HfTiSnSe5S (Cm)

HfTiSnSe5S was built from HfVSnS6 (Cm; itself made from SnS2 by substitution) by replacing V by Nb, then replacing Nb by Ti, then replacing 83.3% of the S by Se in an ordered pattern.

HSE06+D3: hybrid DFT (VASP), gave the structure
r2SCAN+D3(BJ): meta-GGA DFT (VASP), relaxed for itself
rev-vdW-DF2: plane-wave DFT (VASP), relaxed for itself
GAM: plane-wave DFT (VASP), at the HSE06+D3 geometry

Computing times, on virtual CPUs of a shared Intel Xeon server
Method | k-points | One run
HSE06+D3 (VASP) | 4×4×2 | 6.9 min on 16 CPUs
rev-vdW-DF2 (VASP) | 8×8×4 | 3.2 min on 4 CPUs
r2SCAN+D3(BJ) (VASP) | 8×8×4 | 4.3 min on 4 CPUs
GAM (VASP) | 8×8×4 | 9.5 min on 1 CPU
One run is the wall time to compute the 9-atom cell from scratch, at fixed geometry with those k-points, plus any analysis of its bands, orbitals and charges, which differs between methods. Semilocal runs correct the energies, forces and stresses of HSE06+D3 (VASP) for a coarse k-mesh, and a single run's time leaves them out.

The formation energy's elemental references include the S8 molecule. HSE06+D3 (VASP): In tests on layered crystals, this functional mostly had a layer's own lattice within 1%, but put the layers 2 to 3% too far apart. GAM is a nonseparable gradient functional of the Minnesota family, made for molecules, including those with transition metals. GAM typically makes a semiconductor's gap 0.7 eV too narrow. The HSE06+D3 k-mesh is coarse, which can put its gap about 0.05 eV off. The density of states is a broadened average over interpolated bands, and can be 20% or more from the value at the Fermi level itself.

The crystal is monoclinic (Cm). Its primitive cell in extended XYZ format, in Å:
9
Lattice="0 -3.6749 0 -7.0907 1.8374 -0.019 2.661 0 -8.527" pbc="T T T"
Se -2.286 0 -1.122
Se -3.907 -1.837 -4.14
Se -6.066 0 -1.702
Se 1.811 -1.837 -6.903
Se -0.702 0 -4.602
S -2.191 -1.837 -7.113
Ti -3.088 0 -5.737
Sn -1.511 -1.837 -2.87
Hf -4.208 -1.837 -8.542

Its HSE06+D3 energy of mixing from HfTiSnS6 and HfTiSnSe6 in the Cm structure is −4 meV/atom.

Method | Band gap (eV) | Formation energy (eV/atom) | Volume per atom (Å³) | Density of states within 0.4 eV of E_F (states/eV per atom)
HSE06+D3 | 0.84 | n/a | 24.71 | n/a
r2SCAN+D3(BJ) | 0.35 | −1.106 | 24.30 | n/a
rev-vdW-DF2 | 0.00 | −0.956 | 24.16 | 0.26
GAM | 0.28 | n/a | n/a | n/a

In HSE06+D3 the gap is indirect.